Relaxed structures: Cd4S3Te

In Cd4S3Te, one Cd atom in 16 (next to 6 S) was replaced by Al, Ga or In. All runs used one cell of 32 atoms, in which the atoms and the lattice relaxed.

Cd4S3Te (R-3m), relaxed in r2SCAN+D3(BJ):
{"group": "R-3m", "cell": {"a": 3.932, "c": 38.921}, "sites": [["Cd", "6c", 0, 0, 0.1275], ["Cd", "6c", 0, 0, 0.3823], ["S", "3b", 0, 0, 0.5], ["S", "6c", 0, 0, 0.2455], ["Te", "3a", 0, 0, 0]]}

Al substituting for Cd (next to 6 S) in Cd4S3Te (R-3m), 1 in 16, relaxed in r2SCAN:
{"group": "R3m", "cell": {"a": 7.923, "c": 38.95}, "sites": [["Al", "3a", 0, 0, 0.372], ["Cd", "3a", 0, 0, 0.1175], ["Cd", "3a", 0, 0, 0.6241], ["Cd", "3a", 0, 0, 0.8803], ["Cd", "9b", 0.0036, 0.5018, 0.3727], ["Cd", "9b", 0.0041, 0.5021, 0.6283], ["Cd", "9b", 0.0053, 0.5026, 0.1179], ["Cd", "9b", 0.0088, 0.5044, 0.8822], ["S", "3a", 0, 0, 0.0041], ["S", "3a", 0, 0, 0.2523], ["S", "3a", 0, 0, 0.7427], ["S", "9b", 0.0288, 0.5144, 0.0022], ["S", "9b", 0.1699, 0.3397, 0.5901], ["S", "9b", 0.1821, 0.3643, 0.0764], ["Te", "3a", 0, 0, 0.5076], ["Te", "9b", 0.0019, 0.501, 0.4968]]}

Al substituting for Cd (next to 6 S) in Cd4S3Te (R-3m), 1 in 16, relaxed in PBEsol:
{"group": "R3m", "cell": {"a": 7.789, "c": 38.781}, "sites": [["Al", "3a", 0, 0, 0.1281], ["Cd", "3a", 0, 0, 0.384], ["Cd", "3a", 0, 0, 0.6186], ["Cd", "3a", 0, 0, 0.8739], ["Cd", "9b", 0.1681, 0.3362, 0.4609], ["Cd", "9b", 0.1682, 0.3365, 0.2053], ["Cd", "9b", 0.1683, 0.3367, 0.7159], ["Cd", "9b", 0.169, 0.338, 0.9503], ["S", "3a", 0, 0, 0.2465], ["S", "3a", 0, 0, 0.4977], ["S", "3a", 0, 0, 0.7559], ["S", "9b", 0.003, 0.5015, 0.2441], ["S", "9b", 0.0255, 0.5128, 0.757], ["S", "9b", 0.1786, 0.3573, 0.8311], ["Te", "3a", 0, 0, 0.9954], ["Te", "9b", 0.0003, 0.5001, 0.0022]]}

Ga substituting for Cd (next to 6 S) in Cd4S3Te (R-3m), 1 in 16, relaxed in r2SCAN:
{"group": "R3m", "cell": {"a": 7.908, "c": 39.065}, "sites": [["Cd", "3a", 0, 0, 0.1265], ["Cd", "3a", 0, 0, 0.3805], ["Cd", "3a", 0, 0, 0.6164], ["Cd", "9b", 0.0032, 0.5016, 0.8727], ["Cd", "9b", 0.0038, 0.5019, 0.618], ["Cd", "9b", 0.0049, 0.5024, 0.1281], ["Cd", "9b", 0.0067, 0.5033, 0.3826], ["Ga", "3a", 0, 0, 0.8721], ["S", "3a", 0, 0, 0.2431], ["S", "3a", 0, 0, 0.5034], ["S", "3a", 0, 0, 0.7524], ["S", "9b", 0.0157, 0.5078, 0.5008], ["S", "9b", 0.17, 0.34, 0.0895], ["S", "9b", 0.1758, 0.3517, 0.5775], ["Te", "3a", 0, 0, 0.0071], ["Te", "9b", 0.0012, 0.5006, 0.9971]]}

Ga substituting for Cd (next to 6 S) in Cd4S3Te (R-3m), 1 in 16, relaxed in PBEsol:
{"group": "R3m", "cell": {"a": 7.78, "c": 38.893}, "sites": [["Cd", "3a", 0, 0, 0.1156], ["Cd", "3a", 0, 0, 0.6276], ["Cd", "3a", 0, 0, 0.8821], ["Cd", "9b", 0.0017, 0.5009, 0.3724], ["Cd", "9b", 0.002, 0.501, 0.1172], ["Cd", "9b", 0.0023, 0.5011, 0.6279], ["Cd", "9b", 0.0023, 0.5012, 0.8832], ["Ga", "3a", 0, 0, 0.3718], ["S", "3a", 0, 0, 0.0015], ["S", "3a", 0, 0, 0.2538], ["S", "3a", 0, 0, 0.7446], ["S", "9b", 0.0131, 0.5065, 0.0013], ["S", "9b", 0.1678, 0.3356, 0.5888], ["S", "9b", 0.1736, 0.3472, 0.0774], ["Te", "3a", 0, 0, 0.5031], ["Te", "9b", 0.1669, 0.3339, 0.8319]]}

In substituting for Cd (next to 6 S) in Cd4S3Te (R-3m), 1 in 16, relaxed in r2SCAN:
{"group": "R3m", "cell": {"a": 7.937, "c": 39.215}, "sites": [["Cd", "3a", 0, 0, 0.1178], ["Cd", "3a", 0, 0, 0.6255], ["Cd", "3a", 0, 0, 0.8805], ["Cd", "9b", 0.0016, 0.5008, 0.1186], ["Cd", "9b", 0.003, 0.5015, 0.3727], ["Cd", "9b", 0.0064, 0.5032, 0.8824], ["Cd", "9b", 0.0064, 0.5032, 0.6274], ["In", "3a", 0, 0, 0.3721], ["S", "3a", 0, 0, 0.0031], ["S", "3a", 0, 0, 0.2527], ["S", "3a", 0, 0, 0.7433], ["S", "9b", 0.0061, 0.5031, 0.9995], ["S", "9b", 0.17, 0.34, 0.5889], ["S", "9b", 0.1712, 0.3424, 0.0788], ["Te", "3a", 0, 0, 0.5067], ["Te", "9b", 0.0016, 0.5008, 0.4977]]}

In substituting for Cd (next to 6 S) in Cd4S3Te (R-3m), 1 in 16, relaxed in PBEsol:
{"group": "R3m", "cell": {"a": 7.809, "c": 39.03}, "sites": [["Cd", "3a", 0, 0, 0.1176], ["Cd", "3a", 0, 0, 0.3735], ["Cd", "3a", 0, 0, 0.8825], ["Cd", "9b", 0.0005, 0.5002, 0.8823], ["Cd", "9b", 0.1672, 0.3344, 0.961], ["Cd", "9b", 0.1676, 0.3351, 0.4504], ["Cd", "9b", 0.1682, 0.3363, 0.706], ["In", "3a", 0, 0, 0.6279], ["S", "3a", 0, 0, 0.255], ["S", "3a", 0, 0, 0.7457], ["S", "3a", 0, 0, 0.9992], ["S", "9b", 0.0018, 0.5009, 0.7452], ["S", "9b", 0.0036, 0.5018, 0.2547], ["S", "9b", 0.1679, 0.3358, 0.3333], ["Te", "3a", 0, 0, 0.4982], ["Te", "9b", 0.1668, 0.3337, 0.8339]]}

In substituting for Cd (next to 6 S) in Cd4S3Te (R-3m), 1 in 16, relaxed in r2SCAN+D3(BJ):
{"group": "R3m", "cell": {"a": 7.887, "c": 38.929}, "sites": [["Cd", "3a", 0, 0, 0.1193], ["Cd", "3a", 0, 0, 0.3743], ["Cd", "3a", 0, 0, 0.8823], ["Cd", "9b", 0.1676, 0.3353, 0.2147], ["Cd", "9b", 0.1681, 0.3362, 0.9606], ["Cd", "9b", 0.1694, 0.3388, 0.4509], ["Cd", "9b", 0.1694, 0.3388, 0.7061], ["In", "3a", 0, 0, 0.6279], ["S", "3a", 0, 0, 0.256], ["S", "3a", 0, 0, 0.7466], ["S", "3a", 0, 0, 0.9976], ["S", "9b", 0.0052, 0.5026, 0.7447], ["S", "9b", 0.0078, 0.5039, 0.2546], ["S", "9b", 0.1691, 0.3383, 0.3336], ["Te", "3a", 0, 0, 0.4946], ["Te", "9b", 0.1671, 0.3343, 0.8351]]}
